Relaxed structures: Ca3MgO4

In Ca3MgO4, one Mg atom in 4 was replaced by Ga, In or Sb. All runs used one cell of 32 atoms, in which the atoms and the lattice relaxed.

Ca3MgO4 (Cmmm), relaxed in r2SCAN:
{"group": "Cmmm", "cell": {"a": 6.602, "b": 9.329, "c": 3.302}, "sites": [["Ca", "2a", 0, 0, 0], ["Ca", "4f", 0.25, 0.25, 0.5], ["Mg", "2b", 0, 0.5, 0], ["O", "4h", 0.2359, 0.5, 0.5], ["O", "4i", 0, 0.2577, 0]]}

Ga substituting for Mg in Ca3MgO4 (Cmmm), 1 in 4, spin-polarized, relaxed in r2SCAN:
32
Lattice="0 0.017 6.6853 6.6201 0.0085 3.3426 0 9.3697 -3.3187" pbc="T T T"
O 0.023 2.428 0.004
Mg 0.028 4.711 -0.002
Ca 3.31 4.71 0.02
O 3.31 7.107 0.013
O 1.792 0.039 1.633
Ca 1.611 2.406 1.715
Ca 5.009 2.406 1.715
O 1.554 4.697 1.662
O 5.066 4.697 1.662
Ca 1.675 7.057 1.69
Ca 4.945 7.057 1.69
O 0.009 6.953 3.338
O 6.611 6.953 3.338
Ca 0.059 9.372 3.253
Ca 6.561 9.372 3.253
O 3.31 2.26 3.365
Ca 3.31 4.655 3.363
O 3.31 6.872 3.381
Mg 3.31 0.019 3.494
O 1.579 0.017 4.749
O 5.041 0.017 4.749
Ca 1.646 2.332 5.009
Ca 4.974 2.332 5.009
Ca 1.661 7.012 5.012
Ca 4.959 7.012 5.012
O 1.564 4.678 5.051
O 5.056 4.678 5.051
O 6.597 2.445 6.69
Mg 6.592 4.728 6.684
O 3.31 2.283 6.769
Ga 3.31 0.211 7.056
O 4.828 0.056 8.318

Ga substituting for Mg in Ca3MgO4 (Cmmm), 1 in 4, spin-polarized, relaxed in PBEsol:
32
Lattice="0 0.0092 6.6438 6.5907 0.0046 3.3219 0 9.3301 -3.3089" pbc="T T T"
O 0.018 2.406 -0.002
Mg 0.016 4.683 -0.002
Ca 3.295 4.687 0.011
O 3.295 7.065 0.007
O 1.77 0.023 1.633
Ca 1.616 2.382 1.688
Ca 4.974 2.382 1.688
O 1.555 4.674 1.652
O 5.036 4.674 1.652
Ca 1.662 7.021 1.67
Ca 4.928 7.021 1.67
Ca 0.051 9.331 3.243
Ca 6.539 9.331 3.243
O 3.295 2.259 3.334
Ca 3.295 4.641 3.333
O 0.009 6.929 3.315
O 6.581 6.929 3.315
Mg 3.295 0.014 3.443
O 3.295 6.882 3.354
O 1.589 0.011 4.758
O 5.002 0.011 4.758
Ca 1.642 2.321 4.976
Ca 4.948 2.321 4.976
O 1.56 4.657 5.002
O 5.031 4.657 5.002
Ca 1.648 6.977 4.982
Ca 4.942 6.977 4.982
O 6.573 2.416 6.642
Mg 6.575 4.692 6.641
O 3.295 2.295 6.7
Ga 3.295 0.136 6.945
O 4.821 0.032 8.277

In substituting for Mg in Ca3MgO4 (Cmmm), 1 in 4, spin-polarized, relaxed in r2SCAN:
{"group": "Fmmm", "cell": {"a": 6.676, "b": 13.297, "c": 18.845}, "sites": [["Ca", "8h", 0, 0.2484, 0], ["Ca", "8i", 0, 0, 0.2517], ["Ca", "32p", 0.2485, 0.1259, 0.3737], ["In", "4a", 0, 0, 0], ["Mg", "4b", 0, 0, 0.5], ["Mg", "8c", 0, 0.25, 0.25], ["O", "8i", 0, 0, 0.1304], ["O", "8i", 0, 0, 0.3792], ["O", "16k", 0.25, 0.1329, 0.25], ["O", "16m", 0, 0.249, 0.1297], ["O", "16o", 0.2332, 0.1238, 0.5]]}

In substituting for Mg in Ca3MgO4 (Cmmm), 1 in 4, spin-polarized, relaxed in PBEsol (doubtful):
{"group": "Fmmm", "cell": {"a": 6.647, "b": 13.233, "c": 18.772}, "sites": [["Ca", "8h", 0, 0.248, 0], ["Ca", "8i", 0, 0, 0.2515], ["Ca", "32p", 0.2484, 0.1259, 0.3737], ["In", "4a", 0, 0, 0], ["Mg", "4b", 0, 0, 0.5], ["Mg", "8c", 0, 0.25, 0.25], ["O", "8i", 0, 0, 0.1303], ["O", "8i", 0, 0, 0.3784], ["O", "16k", 0.25, 0.1325, 0.25], ["O", "16m", 0, 0.249, 0.1291], ["O", "16o", 0.2337, 0.1236, 0.5]]}

Sb substituting for Mg in Ca3MgO4 (Cmmm), 1 in 4, relaxed in r2SCAN:
{"group": "Fmm2", "cell": {"a": 6.795, "b": 13.219, "c": 18.753}, "sites": [["Ca", "4a", 0, 0, 0.5005], ["Ca", "4a", 0, 0, 0.9996], ["Ca", "8c", 0, 0.2442, 0.25], ["Ca", "16e", 0.2451, 0.1264, 0.6239], ["Ca", "16e", 0.2452, 0.1263, 0.8761], ["Mg", "4a", 0, 0, 0.7499], ["Mg", "8c", 0, 0.2499, 0], ["O", "4a", 0, 0, 0.1238], ["O", "4a", 0, 0, 0.3766], ["O", "4a", 0, 0, 0.6253], ["O", "4a", 0, 0, 0.8748], ["O", "8c", 0, 0.2477, 0.1194], ["O", "8c", 0, 0.2477, 0.3807], ["O", "16e", 0.2127, 0.1219, 0.75], ["O", "16e", 0.2499, 0.1319, 0], ["Sb", "4a", 0, 0, 0.2498]]}

Sb substituting for Mg in Ca3MgO4 (Cmmm), 1 in 4, relaxed in PBEsol:
{"group": "Fmm2", "cell": {"a": 6.753, "b": 13.162, "c": 18.687}, "sites": [["Ca", "4a", 0, 0, 0.0013], ["Ca", "4a", 0, 0, 0.5002], ["Ca", "8c", 0, 0.2446, 0.7507], ["Ca", "16e", 0.2455, 0.1263, 0.3769], ["Ca", "16e", 0.2455, 0.1264, 0.1246], ["Mg", "4a", 0, 0, 0.2507], ["Mg", "8c", 0, 0.25, 0.5007], ["O", "4a", 0, 0, 0.1258], ["O", "4a", 0, 0, 0.3757], ["O", "4a", 0, 0, 0.624], ["O", "4a", 0, 0, 0.8775], ["O", "8c", 0, 0.2478, 0.6206], ["O", "8c", 0, 0.2478, 0.8808], ["O", "16e", 0.2144, 0.1221, 0.2507], ["O", "16e", 0.25, 0.1316, 0.5007], ["Sb", "4a", 0, 0, 0.7507]]}
